Relaxed structures: SrGa2As2

The amount of Zn in SrGa2As2 was varied, by putting it in place of one Ga atom (site 3 of 4) in cells of 40 and 20 atoms. In each cell the atoms and the lattice relaxed.

SrGa2As2 (P2/m), relaxed in PBEsol (GPAW):
{"group": "P2/m", "cell": {"a": 9.544, "b": 4.066, "c": 12.509, "beta": 95.76}, "sites": [["As", "2m", 0.0514, 0, 0.258], ["As", "2m", 0.4472, 0, 0.7551], ["As", "2n", 0.2421, 0.5, 0.5259], ["As", "2n", 0.2605, 0.5, 0.0327], ["Ga", "2m", 0.1085, 0, 0.0635], ["Ga", "2m", 0.3997, 0, 0.5541], ["Ga", "2n", 0.1961, 0.5, 0.3247], ["Ga", "2n", 0.3944, 0.5, 0.2186], ["Sr", "1c", 0, 0, 0.5], ["Sr", "1d", 0.5, 0, 0], ["Sr", "2n", 0.2, 0.5, 0.7761]]}

Zn substituting for Ga (site 3 of 4) in SrGa2As2 (P2/m), 6.25% Zn, relaxed in PBEsol (GPAW):
40
Lattice="0 -8.128 0 9.5138 0 0.0593 -1.2086 4.064 12.4512" pbc="T T T"
As 2.466 -6.096 0.421
As 2.442 -2.032 0.414
Ga 0.961 -4.075 0.787
Ga 0.961 0.011 0.787
Ga 3.504 -6.096 2.73
Ga 3.488 -2.032 2.724
Sr 7.334 -6.096 2.827
Sr 7.352 -2.032 2.823
As 4.96 -4.058 3.077
As 4.96 -0.006 3.077
As 0.175 -4.071 3.218
As 0.175 0.007 3.218
Ga 1.476 -6.096 4.044
Ga 1.461 -2.032 4.039
Ga 5.184 -4.064 5.577
Ga 5.184 0 5.577
As 6.617 -6.096 5.987
As 6.633 -2.032 5.969
Sr -0.605 -4.07 6.23
Sr -0.605 0.006 6.23
As 1.672 -2.032 6.531
As 1.687 2.032 6.539
Ga 3.127 -4.058 6.932
Ga 3.127 -0.006 6.932
Ga 6.853 -2.032 8.479
Ga 6.72 2.032 8.524
As 8.122 -4.081 9.281
As 8.122 0.017 9.281
As 3.367 -4.065 9.411
As 3.367 0.001 9.411
Sr 0.977 -2.032 9.677
Sr 0.99 2.032 9.668
Ga 4.789 -2.032 9.769
Zn 4.702 2.032 9.883
Ga 7.362 -4.072 11.712
Ga 7.362 0.008 11.712
As 5.876 -2.032 12.078
As 5.889 2.032 12.104
Sr 3.572 0.01 12.463
Sr 3.572 4.054 12.463

Zn substituting for Ga (site 3 of 4) in SrGa2As2 (P2/m), 12.5% Zn, relaxed in PBEsol (GPAW):
20
Lattice="0 -4.0757 0 -9.464 0 -0.0761 1.1803 0 -12.456" pbc="T T T"
As -5.836 -2.038 -12.127
Ga -7.318 0 -11.75
Ga -4.799 -2.038 -9.818
Sr -0.975 -2.038 -9.692
As -3.351 0 -9.451
As -8.107 0 -9.315
Ga -6.823 -2.038 -8.496
Ga -3.122 0 -6.952
As -1.701 -2.038 -6.519
Sr 0.576 0 -6.214
As -6.601 -2.038 -6.014
Ga -5.172 0 -5.586
Ga -1.542 -2.038 -3.973
As -0.186 0 -3.221
As -4.86 0 -3.131
Sr -7.242 -2.038 -2.882
Zn -3.599 -2.038 -2.633
Ga -0.943 0 -0.797
As -2.399 -2.038 -0.41
Sr -4.692 0 -0.075
